Relaxed structures: PtCo3SiS2

In PtCo3SiS2, every Co atom was replaced by Fe or Zn. Each began in the structure of PtCo3SiS2, and the atoms and the lattice relaxed within its symmetry.

PtFe3SiS2 (R-3m), held on the lattice of PtCo3SiS2, spin-polarized, relaxed in PBEsol (VASP):
{"group": "R-3m", "cell": {"a": 4.852, "c": 13.44}, "sites": [["Fe", "9d", 0, 0.5, 0.5], ["Pt", "3a", 0, 0, 0], ["S", "6c", 0, 0, 0.291], ["Si", "3b", 0, 0, 0.5]]}
